Relaxed structures: AlSiP3

Films of AlSiP3 with (100) faces were cut to different thicknesses. Each has the bulk's composition, and bare surfaces. The in-plane lattice was held at the bulk's, and all atoms relaxed.

The (100) surface of AlSiP3 (Pnma), 5.9 Å film, relaxed in HSE06:
20
Lattice="9.857 0 0 0 6.1002 0 0 0 17.2268" pbc="T T F"
P 0.612 2.349 6.332
P 4.317 2.349 6.332
P 2.464 5.443 6.849
Si 2.464 3.183 7.326
Al 0.041 0.183 7.367
Al 4.888 0.183 7.367
P 7.393 0.521 7.557
P 5.457 3.746 7.578
P 9.328 3.746 7.578
Si 7.393 2.697 8.118
Si 2.464 5.747 9.108
P 0.529 0.696 9.648
P 4.4 0.696 9.648
P 2.464 3.571 9.669
Si 7.393 0.133 9.901
Al 4.969 3.233 9.86
Al 9.816 3.233 9.86
P 7.393 2.393 10.378
P 5.54 5.4 10.895
P 9.245 5.4 10.895

The (100) surface of AlSiP3 (Pnma), 5.9 Å film, relaxed in PBEsol:
20
Lattice="9.8353 0 0 0 6.0709 0 0 0 17.2268" pbc="T T F"
P 0.613 2.338 6.32
P 4.305 2.338 6.32
P 2.459 5.425 6.842
Si 2.459 3.157 7.342
Al 0.044 0.179 7.364
Al 4.874 0.179 7.364
P 7.376 0.505 7.537
P 5.438 3.739 7.577
P 9.315 3.739 7.577
Si 7.376 2.685 8.12
Si 2.459 5.72 9.107
P 0.521 0.703 9.65
P 4.397 0.703 9.65
P 2.459 3.541 9.69
Si 7.376 0.121 9.885
Al 4.962 3.214 9.862
Al 9.791 3.214 9.862
P 7.376 2.389 10.385
P 5.53 5.374 10.907
P 9.223 5.374 10.907

The (100) surface of AlSiP3 (Pnma), 5.9 Å film, relaxed in r2SCAN:
20
Lattice="9.8935 0 0 0 6.1118 0 0 0 17.2268" pbc="T T F"
P 0.615 2.356 6.331
P 4.331 2.356 6.331
P 2.473 5.456 6.845
Si 2.473 3.19 7.317
Al 0.042 0.181 7.363
Al 4.905 0.181 7.363
P 7.42 0.525 7.552
P 5.482 3.751 7.577
P 9.358 3.751 7.577
Si 7.42 2.701 8.118
Si 2.473 5.757 9.109
P 0.535 0.695 9.649
P 4.412 0.695 9.649
P 2.473 3.581 9.675
Si 7.42 0.134 9.91
Al 4.988 3.237 9.863
Al 9.852 3.237 9.863
P 7.42 2.4 10.382
P 5.562 5.411 10.895
P 9.278 5.411 10.895

The (100) surface of AlSiP3 (Pnma), 8.8 Å film, relaxed in HSE06:
30
Lattice="9.857 0 0 0 6.1002 0 0 0 20.154" pbc="T T F"
P 0.491 2.221 6.273
P 4.437 2.221 6.273
P 2.464 5.288 6.382
Si 2.464 3.144 6.609
Al 0.363 6.068 7.295
Al 4.565 6.068 7.295
P 7.393 0.532 7.514
P 5.354 3.65 7.681
P 9.432 3.65 7.681
Si 7.393 2.724 8.067
P 0.656 0.671 9.541
P 4.273 0.671 9.541
Si 7.393 0.339 9.762
P 2.464 3.597 9.809
Al 0 3.05 10.077
Al 4.928 3.05 10.077
P 7.393 2.503 10.345
Si 2.464 5.761 10.392
P 5.584 5.43 10.613
P 9.201 5.43 10.613
Si 2.464 3.376 12.087
P 0.425 2.45 12.473
P 4.503 2.45 12.473
P 2.464 5.568 12.64
Al 5.292 0.032 12.859
Al 9.494 0.032 12.859
Si 7.393 2.957 13.545
P 7.393 0.812 13.772
P 5.42 3.879 13.881
P 9.366 3.879 13.881

The (100) surface of AlSiP3 (Pnma), 8.8 Å film, relaxed in PBEsol:
30
Lattice="9.8353 0 0 0 6.0709 0 0 0 20.154" pbc="T T F"
P 0.511 2.279 6.318
P 4.407 2.279 6.318
P 2.459 5.304 6.407
Si 2.459 3.178 6.922
Al 0.356 0.029 7.301
Al 4.562 0.029 7.301
P 7.376 0.589 7.577
P 5.351 3.695 7.718
P 9.402 3.695 7.718
Si 7.376 2.772 8.152
P 0.647 0.685 9.538
P 4.271 0.685 9.538
P 2.459 3.556 9.665
Si 7.376 0.352 9.821
Al 0 3.035 10.077
Al 4.918 3.035 10.077
Si 2.459 5.719 10.333
P 7.376 2.514 10.489
P 5.565 5.386 10.616
P 9.188 5.386 10.616
Si 2.459 3.298 12.002
P 0.433 2.376 12.436
P 4.485 2.376 12.436
P 2.459 5.482 12.577
Al 5.273 6.042 12.853
Al 9.48 6.042 12.853
Si 7.376 2.893 13.232
P 7.376 0.767 13.747
P 5.428 3.792 13.836
P 9.324 3.792 13.836

The (100) surface of AlSiP3 (Pnma), 8.8 Å film, relaxed in r2SCAN:
30
Lattice="9.8935 0 0 0 6.1118 0 0 0 20.154" pbc="T T F"
P 0.5 2.22 6.262
P 4.447 2.22 6.262
P 2.473 5.295 6.371
Si 2.473 3.147 6.583
Al 0.373 6.076 7.286
Al 4.574 6.076 7.286
P 7.42 0.53 7.497
P 5.373 3.652 7.667
P 9.467 3.652 7.667
Si 7.42 2.725 8.05
P 0.665 0.666 9.54
P 4.281 0.666 9.54
Si 7.42 0.34 9.748
P 2.473 3.603 9.828
Al 0 3.056 10.077
Al 4.947 3.056 10.077
P 7.42 2.509 10.326
Si 2.473 5.772 10.406
P 5.612 5.445 10.614
P 9.228 5.445 10.614
Si 2.473 3.387 12.104
P 0.427 2.46 12.487
P 4.52 2.46 12.487
P 2.473 5.582 12.657
Al 5.319 0.036 12.868
Al 9.521 0.036 12.868
Si 7.42 2.965 13.571
P 7.42 0.817 13.783
P 5.447 3.892 13.892
P 9.393 3.892 13.892

The (100) surface of AlSiP3 (Pnma), 11.7 Å film, relaxed in HSE06:
40
Lattice="9.857 0 0 0 6.1002 0 0 0 23.0813" pbc="T T F"
P 2.464 5.385 6.196
P 0.549 2.367 6.383
P 4.379 2.367 6.383
Si 2.464 3.355 7.078
Al 0.477 0.089 7.276
Al 4.452 0.089 7.276
P 7.393 0.604 7.693
P 5.394 3.741 7.76
P 9.391 3.741 7.76
Si 7.393 2.787 8.158
P 2.464 3.614 9.443
P 0.62 0.67 9.552
P 4.309 0.67 9.552
Si 7.393 0.267 9.919
Al 0.177 3.086 10.046
Al 4.751 3.086 10.046
Si 2.464 5.732 10.198
P 7.393 2.415 10.554
P 5.522 5.419 10.732
P 9.264 5.419 10.732
P 0.593 2.369 12.35
P 4.335 2.369 12.35
P 2.464 5.465 12.527
Si 7.393 2.682 12.884
Al 5.106 0.035 13.035
Al 9.68 0.035 13.035
Si 2.464 3.317 13.163
P 5.548 3.72 13.529
P 9.237 3.72 13.529
P 7.393 0.564 13.638
Si 2.464 5.837 14.923
P 0.466 0.691 15.321
P 4.463 0.691 15.321
P 2.464 3.654 15.389
Al 5.405 3.139 15.805
Al 9.38 3.139 15.805
Si 7.393 0.305 16.003
P 5.478 5.417 16.698
P 9.308 5.417 16.698
P 7.393 2.335 16.886

The (100) surface of AlSiP3 (Pnma), 11.7 Å film, relaxed in PBEsol:
40
Lattice="9.8353 0 0 0 6.0709 0 0 0 23.0813" pbc="T T F"
P 2.459 5.365 6.198
P 0.548 2.352 6.374
P 4.37 2.352 6.374
Si 2.459 3.334 7.097
Al 0.448 0.075 7.277
Al 4.47 0.075 7.277
P 7.376 0.582 7.675
P 5.377 3.737 7.749
P 9.376 3.737 7.749
Si 7.376 2.774 8.149
P 0.61 0.679 9.546
P 4.307 0.679 9.546
P 2.459 3.571 9.456
Si 7.376 0.27 9.916
Al 0.151 3.076 10.047
Al 4.766 3.076 10.047
Si 2.459 5.701 10.184
P 7.376 2.433 10.549
P 5.511 5.386 10.741
P 9.242 5.386 10.741
P 0.593 2.351 12.34
P 4.324 2.351 12.34
P 2.459 5.469 12.532
Si 7.376 2.666 12.897
Al 5.069 0.04 13.034
Al 9.684 0.04 13.034
Si 2.459 3.305 13.165
P 5.528 3.714 13.535
P 9.225 3.714 13.535
P 7.376 0.535 13.625
Si 2.459 5.809 14.932
P 0.459 0.701 15.332
P 4.459 0.701 15.332
P 2.459 3.618 15.407
Al 5.365 3.111 15.804
Al 9.388 3.111 15.804
Si 7.376 0.298 15.984
P 5.465 5.387 16.707
P 9.287 5.387 16.707
P 7.376 2.33 16.883

The (100) surface of AlSiP3 (Pnma), 11.7 Å film, relaxed in r2SCAN:
40
Lattice="9.8935 0 0 0 6.1118 0 0 0 23.0813" pbc="T T F"
P 2.473 5.397 6.191
P 0.56 2.368 6.372
P 4.387 2.368 6.372
Si 2.473 3.361 7.063
Al 0.476 0.087 7.263
Al 4.471 0.087 7.263
P 7.42 0.605 7.673
P 5.417 3.744 7.74
P 9.423 3.744 7.74
Si 7.42 2.789 8.135
P 2.473 3.621 9.441
P 0.631 0.668 9.544
P 4.316 0.668 9.544
Si 7.42 0.276 9.907
Al 0.179 3.091 10.042
Al 4.768 3.091 10.042
Si 2.473 5.738 10.198
P 7.42 2.43 10.54
P 5.548 5.437 10.724
P 9.292 5.437 10.724
P 0.601 2.381 12.357
P 4.345 2.381 12.357
P 2.473 5.486 12.541
Si 7.42 2.683 12.883
Al 5.125 0.035 13.04
Al 9.715 0.035 13.04
Si 2.473 3.332 13.175
P 5.577 3.724 13.538
P 9.263 3.724 13.538
P 7.42 0.565 13.64
Si 2.473 5.845 14.946
P 0.47 0.688 15.341
P 4.477 0.688 15.341
P 2.473 3.661 15.408
Al 5.423 3.142 15.818
Al 9.418 3.142 15.818
Si 7.42 0.305 16.019
P 5.507 5.424 16.71
P 9.334 5.424 16.71
P 7.42 2.341 16.891
